Relaxed structures: BaZrO3

The crystal structure of BaZrO3 at 8 GPa was changed from Pm-3m to R3m, P4mm or Amm2. The composition was held, and the atoms and the lattice relaxed at 8 GPa within each structure's symmetry.

BaZrO3 (Pm-3m), at 8 GPa, started as Pm-3m, relaxed in PBEsol (VASP):
{"group": "Pm-3m", "cell": {"a": 4.129}, "sites": [["Ba", "1b", 0.5, 0.5, 0.5], ["O", "3d", 0, 0, 0.5], ["Zr", "1a", 0, 0, 0]]}
